Relaxed structures: W2TeMoO12

In W2TeMoO12, every Mo atom was replaced by Cr or Re. Each began in the structure of W2TeMoO12, and the atoms and the lattice relaxed within its symmetry.

W2TeMoO12 (Pmmm), unstable to distortion according to a learned potential, relaxed in r2SCAN (VASP):
{"group": "Pmmm", "cell": {"a": 3.786, "b": 7.565, "c": 7.569}, "sites": [["Mo", "1a", 0, 0, 0], ["O", "1b", 0.5, 0, 0], ["O", "1d", 0.5, 0, 0.5], ["O", "1f", 0.5, 0.5, 0], ["O", "1h", 0.5, 0.5, 0.5], ["O", "2m", 0, 0.2493, 0], ["O", "2n", 0, 0.2496, 0.5], ["O", "2q", 0, 0, 0.2501], ["O", "2r", 0, 0.5, 0.2499], ["Te", "1c", 0, 0, 0.5], ["W", "1e", 0, 0.5, 0], ["W", "1g", 0, 0.5, 0.5]]}

W2TeReO12 (Pmmm), unstable to distortion according to a learned potential, relaxed in PBEsol (VASP):
{"group": "Pmmm", "cell": {"a": 3.802, "b": 7.608, "c": 7.634}, "sites": [["O", "1b", 0.5, 0, 0], ["O", "1d", 0.5, 0, 0.5], ["O", "1f", 0.5, 0.5, 0], ["O", "1h", 0.5, 0.5, 0.5], ["O", "2m", 0, 0.2475, 0], ["O", "2n", 0, 0.2519, 0.5], ["O", "2q", 0, 0, 0.2432], ["O", "2r", 0, 0.5, 0.2492], ["Re", "1a", 0, 0, 0], ["Te", "1c", 0, 0, 0.5], ["W", "1e", 0, 0.5, 0], ["W", "1g", 0, 0.5, 0.5]]}

W2TeReO12 (Pmmm), unstable to distortion according to a learned potential, relaxed in r2SCAN (VASP):
{"group": "Pmmm", "cell": {"a": 3.78, "b": 7.559, "c": 7.576}, "sites": [["O", "1b", 0.5, 0, 0], ["O", "1d", 0.5, 0, 0.5], ["O", "1f", 0.5, 0.5, 0], ["O", "1h", 0.5, 0.5, 0.5], ["O", "2m", 0, 0.2475, 0], ["O", "2n", 0, 0.2485, 0.5], ["O", "2q", 0, 0, 0.2491], ["O", "2r", 0, 0.5, 0.2502], ["Re", "1a", 0, 0, 0], ["Te", "1c", 0, 0, 0.5], ["W", "1e", 0, 0.5, 0], ["W", "1g", 0, 0.5, 0.5]]}

W2TeCrO12 (Pmmm), held on the lattice of W2TeMoO12, relaxed in PBEsol (VASP) (doubtful):
{"group": "Pmmm", "cell": {"a": 3.798, "b": 7.588, "c": 7.593}, "sites": [["Cr", "1a", 0, 0, 0], ["O", "1b", 0.5, 0, 0], ["O", "1d", 0.5, 0, 0.5], ["O", "1f", 0.5, 0.5, 0], ["O", "1h", 0.5, 0.5, 0.5], ["O", "2m", 0, 0.2454, 0], ["O", "2n", 0, 0.2495, 0.5], ["O", "2q", 0, 0, 0.2408], ["O", "2r", 0, 0.5, 0.2507], ["Te", "1c", 0, 0, 0.5], ["W", "1e", 0, 0.5, 0], ["W", "1g", 0, 0.5, 0.5]]}

W2TeCrO12 (Pmmm), held on the lattice of W2TeMoO12, relaxed in r2SCAN (VASP) (doubtful):
{"group": "Pmmm", "cell": {"a": 3.786, "b": 7.566, "c": 7.569}, "sites": [["Cr", "1a", 0, 0, 0], ["O", "1b", 0.5, 0, 0], ["O", "1d", 0.5, 0, 0.5], ["O", "1f", 0.5, 0.5, 0], ["O", "1h", 0.5, 0.5, 0.5], ["O", "2m", 0, 0.2457, 0], ["O", "2n", 0, 0.2485, 0.5], ["O", "2q", 0, 0, 0.2434], ["O", "2r", 0, 0.5, 0.2508], ["Te", "1c", 0, 0, 0.5], ["W", "1e", 0, 0.5, 0], ["W", "1g", 0, 0.5, 0.5]]}
